Relaxed structures: C

The amount of P in a sheet of pure C was varied, by putting it in place of one C atom in cells of 72, 48 and 32 atoms. In each cell the atoms and the in-plane lattice relaxed.

A sheet of C, relaxed in PW91 (SIESTA):
2
Lattice="-2.4973 0 0 1.2486 -2.1627 0 0 0 13" pbc="T T F"
C 0 -1.442 6.5
C 0 0 6.5

P substituting for C in a sheet of C, 1.39% P, relaxed in r2SCAN (our DFT code):
72
Lattice="-14.7683 0 0 7.3842 -12.7897 0 0 0 13" pbc="T T F"
C -1.224 -10.659 6.334
C 1.23 -10.659 6.334
C 0.003 -9.948 6.307
C -2.455 -8.526 6.334
C 0.003 -8.528 6.298
C 2.461 -8.526 6.334
C -1.226 -7.819 6.307
C 1.233 -7.819 6.307
C -1.228 -6.401 6.334
C 1.235 -6.401 6.334
C -1.221 -12.079 6.361
C 1.227 -12.079 6.361
C -2.45 -9.945 6.365
C 2.457 -9.945 6.365
C -4.911 -8.515 6.435
C 4.917 -8.515 6.435
C -3.684 -7.813 6.361
C 3.69 -7.813 6.361
C -11.072 -6.396 6.356
C -8.612 -6.397 6.405
C -6.15 -6.397 6.405
C -3.69 -6.396 6.356
C -9.843 -5.687 6.381
C -7.381 -5.686 6.403
C -4.919 -5.687 6.381
C -2.46 -5.693 6.361
C 0.003 -5.695 6.365
C 2.466 -5.693 6.361
C -9.842 -4.265 6.405
C -7.381 -4.265 6.394
C -4.92 -4.265 6.405
C -2.466 -4.28 6.435
C 2.472 -4.28 6.435
C -8.612 -3.555 6.403
C -6.15 -3.555 6.403
C -8.612 -2.134 6.405
C -6.15 -2.134 6.405
C -7.381 -1.423 6.381
C -9.826 -0.002 6.435
C -7.381 -0.003 6.356
C -4.936 -0.002 6.435
C -3.657 -12.074 6.525
C 3.663 -12.074 6.525
C -3.674 -10.652 6.471
C 3.681 -10.652 6.471
C -4.897 -9.926 6.525
C 4.904 -9.926 6.525
C -7.381 -8.528 6.539
C -8.616 -7.814 6.459
C -6.146 -7.814 6.459
C 0.003 -4.282 6.471
C -11.072 -3.56 6.459
C -3.69 -3.56 6.459
C -1.237 -3.586 6.525
C 1.243 -3.586 6.525
C -11.073 -2.134 6.539
C -3.689 -2.134 6.539
C -9.837 -1.421 6.459
C -4.925 -1.421 6.459
C -4.864 -12.779 6.741
C 4.87 -12.779 6.741
C -6.111 -10.619 6.741
C 6.118 -10.619 6.741
C -7.381 -9.932 6.714
C -1.244 -2.188 6.741
C 1.25 -2.188 6.741
C -12.288 -1.432 6.714
C -2.474 -1.432 6.714
C -6.016 -12.004 6.941
C 6.023 -12.004 6.941
C 0.003 -1.578 6.941
P -14.765 -0.002 7.632

P substituting for C in a sheet of C, 1.39% P, relaxed in PBEsol (GPAW):
72
Lattice="-14.7784 0 0 7.3892 -12.7984 0 0 0 13" pbc="T T F"
C -1.225 -10.666 6.324
C 1.231 -10.666 6.324
C 0.003 -9.955 6.294
C -2.457 -8.532 6.324
C 0.003 -8.534 6.285
C 2.464 -8.532 6.324
C -1.227 -7.824 6.294
C 1.234 -7.824 6.294
C -11.079 -6.4 6.348
C -3.693 -6.4 6.348
C -1.229 -6.405 6.324
C 1.235 -6.405 6.324
C -7.386 -0.003 6.348
C -1.222 -12.088 6.353
C 1.228 -12.088 6.353
C -2.453 -9.952 6.357
C 2.459 -9.952 6.357
C -9.857 -8.521 6.433
C -4.915 -8.521 6.433
C -3.687 -7.819 6.353
C 3.693 -7.819 6.353
C -8.618 -6.401 6.401
C -6.155 -6.401 6.401
C -9.849 -5.69 6.375
C -7.386 -5.69 6.398
C -4.923 -5.69 6.375
C -2.462 -5.696 6.353
C 0.003 -5.698 6.357
C 2.468 -5.696 6.353
C -12.305 -4.281 6.433
C -9.849 -4.268 6.401
C -7.386 -4.268 6.389
C -4.923 -4.268 6.401
C -2.467 -4.281 6.433
C -8.618 -3.557 6.398
C -6.154 -3.557 6.398
C -8.618 -2.135 6.401
C -6.154 -2.135 6.401
C -7.386 -1.424 6.375
C -9.834 -0.002 6.433
C -4.938 -0.002 6.433
C -3.661 -12.082 6.529
C 3.668 -12.082 6.529
C -3.678 -10.66 6.47
C 3.684 -10.66 6.47
C -4.902 -9.934 6.529
C 4.908 -9.934 6.529
C -7.386 -8.534 6.544
C -8.621 -7.82 6.459
C -6.151 -7.82 6.459
C 0.003 -4.283 6.47
C -11.08 -3.562 6.459
C -3.693 -3.562 6.459
C -1.237 -3.587 6.529
C 1.244 -3.587 6.529
C -11.081 -2.135 6.544
C -3.691 -2.135 6.544
C -9.845 -1.423 6.459
C -4.928 -1.423 6.459
C -7.386 -9.939 6.728
C -12.297 -1.433 6.728
C -2.475 -1.433 6.728
C -4.869 -12.789 6.756
C 4.875 -12.789 6.756
C -6.117 -10.626 6.756
C 6.123 -10.626 6.756
C -1.246 -2.188 6.756
C 1.252 -2.188 6.756
C -6.02 -12.012 6.965
C 6.026 -12.012 6.965
C 0.003 -1.579 6.965
P -14.775 -0.002 7.676

P substituting for C in a sheet of C, 1.39% P, relaxed in PW91 (SIESTA):
72
Lattice="-15.0157 0 0 7.5078 -13.0039 0 0 0 13" pbc="T T F"
C -1.245 -10.837 6.338
C 1.251 -10.837 6.338
C 0.003 -10.115 6.313
C -2.497 -8.669 6.338
C 0.003 -8.671 6.304
C 2.503 -8.669 6.338
C -1.247 -7.95 6.313
C 1.253 -7.95 6.313
C -1.249 -6.508 6.338
C 1.255 -6.508 6.338
C -1.242 -12.282 6.364
C 1.248 -12.282 6.364
C -2.492 -10.112 6.365
C 2.498 -10.112 6.365
C -10.015 -8.658 6.434
C -4.994 -8.658 6.434
C -3.746 -7.944 6.364
C 3.752 -7.944 6.364
C -11.257 -6.503 6.362
C -8.756 -6.504 6.411
C -6.253 -6.504 6.411
C -3.752 -6.503 6.362
C -10.008 -5.782 6.387
C -7.505 -5.781 6.41
C -5.002 -5.782 6.387
C -2.501 -5.788 6.364
C 0.003 -5.79 6.365
C 2.507 -5.788 6.364
C -12.503 -4.35 6.434
C -10.007 -4.337 6.411
C -7.505 -4.337 6.402
C -5.002 -4.337 6.411
C -2.507 -4.35 6.434
C -8.756 -3.614 6.41
C -6.254 -3.614 6.41
C -8.756 -2.169 6.411
C -6.253 -2.169 6.411
C -7.505 -1.447 6.387
C -9.992 -0.002 6.434
C -7.505 -0.003 6.362
C -5.017 -0.002 6.434
C -3.722 -12.276 6.514
C 3.728 -12.276 6.514
C -3.738 -10.831 6.462
C 3.744 -10.831 6.462
C -4.981 -10.095 6.514
C 4.988 -10.095 6.514
C -7.505 -8.672 6.539
C -8.759 -7.946 6.46
C -6.25 -7.946 6.46
C 0.003 -4.352 6.462
C -11.257 -3.619 6.46
C -3.752 -3.619 6.46
C -1.256 -3.643 6.514
C 1.262 -3.643 6.514
C -11.259 -2.169 6.539
C -3.75 -2.169 6.539
C -10.003 -1.446 6.46
C -5.006 -1.446 6.46
C -4.953 -12.994 6.726
C 4.96 -12.994 6.726
C -6.218 -10.802 6.726
C 6.225 -10.802 6.726
C -7.505 -10.101 6.706
C -1.262 -2.218 6.726
C 1.268 -2.218 6.726
C -12.497 -1.455 6.706
C -2.513 -1.455 6.706
C -6.131 -12.213 6.929
C 6.137 -12.213 6.929
C 0.003 -1.588 6.929
P -15.013 -0.002 7.702

P substituting for C in a sheet of C, 2.08% P, relaxed in r2SCAN (our DFT code) (doubtful):
48
Lattice="11.1022 2.1372 0 -3.7002 10.6834 0 0 0 13" pbc="T T F"
P 11.096 2.141 5.514
C 1.364 0.79 6.174
C 9.731 2.929 6.185
C 7.399 11.244 6.174
C -2.452 8.495 6.349
C -1.181 10.696 6.349
C 1.266 2.178 6.361
C 8.577 2.153 6.369
C -0.004 2.861 6.389
C 9.826 4.316 6.369
C -1.222 9.252 6.367
C 6.149 10.635 6.361
C 4.922 11.393 6.389
C 3.73 0.722 6.528
C 2.481 2.876 6.548
C -0.001 4.269 6.532
C -0.001 8.547 6.507
C 6.152 9.234 6.548
C 8.642 9.229 6.528
C 3.704 10.687 6.532
C 3.705 2.147 6.578
C 6.15 2.143 6.61
C 4.927 2.859 6.64
C 7.366 2.861 6.554
C 2.469 4.29 6.621
C 7.381 4.285 6.595
C -1.238 4.979 6.582
C 1.233 4.989 6.593
C 8.607 5.011 6.554
C -1.228 6.395 6.575
C 1.23 6.411 6.61
C 8.622 6.423 6.61
C -0.001 7.118 6.562
C 2.463 7.125 6.638
C 7.389 7.124 6.64
C 2.465 8.55 6.61
C 4.921 8.537 6.621
C 7.395 8.538 6.578
C 1.237 9.262 6.562
C 3.697 9.258 6.593
C 1.25 10.687 6.575
C 2.471 11.403 6.582
C 4.925 4.282 6.671
C 3.697 4.995 6.672
C 6.154 4.994 6.665
C 3.692 6.415 6.673
C 6.156 6.414 6.671
C 4.924 7.121 6.672

P substituting for C in a sheet of C, 2.08% P, relaxed in PBEsol (GPAW):
48
Lattice="11.1093 2.1384 0 -3.7027 10.6901 0 0 0 13" pbc="T T F"
P 11.102 2.142 5.482
C 1.366 0.791 6.157
C 9.736 2.931 6.169
C 7.404 11.25 6.157
C -2.452 8.501 6.338
C -1.182 10.701 6.338
C 1.266 2.18 6.352
C 8.582 2.153 6.361
C -0.004 2.863 6.382
C 9.833 4.319 6.361
C -1.223 9.258 6.357
C 6.152 10.642 6.352
C 4.925 11.4 6.382
C 3.732 0.722 6.527
C 2.482 2.876 6.549
C -0.001 4.272 6.532
C -0.001 8.553 6.504
C 6.156 9.24 6.549
C 8.647 9.236 6.527
C 3.706 10.694 6.532
C 3.706 2.147 6.581
C 6.155 2.143 6.615
C 4.93 2.86 6.648
C 7.372 2.862 6.557
C 2.47 4.292 6.628
C 7.387 4.287 6.601
C -1.238 4.982 6.586
C 1.233 4.992 6.598
C 8.614 5.013 6.557
C -1.229 6.399 6.577
C 1.231 6.415 6.616
C 8.628 6.427 6.615
C -0.001 7.123 6.564
C 2.464 7.129 6.646
C 7.394 7.129 6.648
C 4.925 8.543 6.628
C 7.4 8.545 6.581
C 2.466 8.555 6.616
C 1.237 9.268 6.564
C 3.699 9.264 6.598
C 1.25 10.693 6.577
C 2.473 11.41 6.586
C 4.928 4.284 6.682
C 3.699 4.998 6.683
C 6.159 4.996 6.676
C 3.694 6.419 6.684
C 6.161 6.418 6.682
C 4.928 7.126 6.683

P substituting for C in a sheet of C, 2.08% P, relaxed in PW91 (SIESTA):
48
Lattice="11.2888 2.1733 0 -3.7623 10.863 0 0 0 13" pbc="T T F"
P 11.282 2.177 5.469
C 1.377 0.798 6.188
C 9.905 2.972 6.198
C 7.524 11.445 6.188
C 1.285 2.212 6.372
C 8.725 2.188 6.379
C -0.004 2.908 6.395
C 9.994 4.386 6.379
C -2.494 8.642 6.359
C -1.244 9.409 6.373
C 6.253 10.818 6.372
C -1.204 10.875 6.359
C 5.006 11.586 6.395
C 3.792 0.735 6.533
C -0.001 4.341 6.53
C -0.001 8.691 6.505
C 8.786 9.385 6.533
C 3.767 10.867 6.53
C 3.766 2.183 6.58
C 6.254 2.179 6.608
C 2.523 2.923 6.552
C 5.01 2.907 6.637
C 7.491 2.909 6.559
C 2.51 4.362 6.618
C 7.506 4.357 6.597
C -1.258 5.062 6.58
C 1.253 5.073 6.589
C 8.752 5.094 6.559
C -1.249 6.503 6.574
C 1.251 6.519 6.604
C 8.767 6.531 6.608
C -0.001 7.238 6.559
C 2.504 7.245 6.63
C 7.514 7.244 6.637
C 2.506 8.693 6.604
C 5.004 8.681 6.618
C 7.519 8.683 6.58
C 1.257 9.418 6.559
C 3.759 9.414 6.589
C 6.257 9.39 6.552
C 1.27 10.866 6.574
C 2.513 11.595 6.58
C 5.008 4.354 6.665
C 3.759 5.08 6.665
C 6.258 5.078 6.66
C 3.754 6.523 6.665
C 6.26 6.522 6.665
C 5.007 7.241 6.665

P substituting for C in a sheet of C, 3.12% P, spin-polarized, relaxed in r2SCAN (our DFT code):
32
Lattice="-9.8765 0 0 4.9383 -8.5533 0 0 0 13" pbc="T T F"
C -1.236 -6.414 6.324
C 1.224 -6.414 6.324
C -0.006 -5.704 6.292
C -0.006 -4.284 6.324
C -1.226 -7.839 6.364
C 1.214 -7.839 6.364
C -2.464 -5.693 6.364
C 2.453 -5.693 6.364
C -4.944 -4.282 6.45
C -2.478 -4.277 6.352
C 2.466 -4.277 6.352
C -6.181 -3.567 6.418
C -3.708 -3.567 6.418
C -1.244 -3.58 6.364
C 1.233 -3.58 6.364
C -6.181 -2.139 6.45
C -3.707 -2.139 6.45
C -4.944 -1.426 6.418
C -4.944 -0.005 6.352
C -2.44 -8.542 6.554
C 2.428 -8.542 6.554
C -3.681 -6.393 6.554
C 3.669 -6.393 6.554
C -4.944 -5.694 6.556
C -1.247 -2.177 6.554
C 1.235 -2.177 6.554
C -7.405 -1.433 6.556
C -2.484 -1.433 6.556
C -3.596 -7.777 6.756
C 3.584 -7.777 6.756
C -0.006 -1.558 6.756
P -0.006 -0.002 7.558

P substituting for C in a sheet of C, 3.12% P, spin-polarized, relaxed in PBEsol (GPAW):
32
Lattice="-9.8823 0 0 4.9411 -8.5583 0 0 0 13" pbc="T T F"
C -1.237 -6.418 6.321
C 1.225 -6.418 6.321
C -0.006 -5.708 6.289
C -2.48 -4.279 6.35
C -0.006 -4.286 6.321
C 2.468 -4.279 6.35
C -4.947 -0.006 6.35
C -1.227 -7.843 6.362
C 1.215 -7.843 6.362
C -2.466 -5.697 6.362
C 2.454 -5.697 6.362
C -4.947 -4.284 6.449
C -6.184 -3.569 6.417
C -3.71 -3.569 6.417
C -1.245 -3.582 6.362
C 1.233 -3.582 6.362
C -6.185 -2.14 6.449
C -3.709 -2.14 6.449
C -4.947 -1.427 6.417
C -2.442 -8.549 6.555
C 2.43 -8.549 6.555
C -3.685 -6.396 6.555
C 3.673 -6.396 6.555
C -4.947 -5.697 6.557
C -1.249 -2.177 6.555
C 1.237 -2.177 6.555
C -7.409 -1.433 6.557
C -2.485 -1.433 6.557
C -3.598 -7.782 6.759
C 3.586 -7.782 6.759
C -0.006 -1.559 6.759
P -0.006 -0.002 7.571

P substituting for C in a sheet of C, 3.12% P, spin-polarized, relaxed in PW91 (SIESTA):
32
Lattice="-10.0458 0 0 5.0229 -8.6999 0 0 0 13" pbc="T T F"
C -1.257 -6.524 6.336
C 1.245 -6.524 6.336
C -0.006 -5.802 6.31
C -0.006 -4.358 6.336
C -1.247 -7.972 6.37
C 1.235 -7.972 6.37
C -2.506 -5.791 6.37
C 2.494 -5.791 6.37
C -2.521 -4.35 6.36
C 2.508 -4.35 6.36
C -6.286 -3.628 6.422
C -3.772 -3.628 6.422
C -1.265 -3.642 6.37
C 1.253 -3.642 6.37
C -5.029 -1.45 6.422
C -5.029 -0.006 6.36
C -2.484 -8.691 6.545
C 2.472 -8.691 6.545
C -3.747 -6.503 6.545
C 3.735 -6.503 6.545
C -5.029 -5.793 6.548
C -5.029 -4.355 6.451
C -6.287 -2.175 6.451
C -3.771 -2.175 6.451
C -1.269 -2.212 6.545
C 1.257 -2.212 6.545
C -7.532 -1.457 6.548
C -2.525 -1.457 6.548
C -3.666 -7.915 6.737
C 3.654 -7.915 6.737
C -0.006 -1.576 6.737
P -0.006 -0.002 7.565
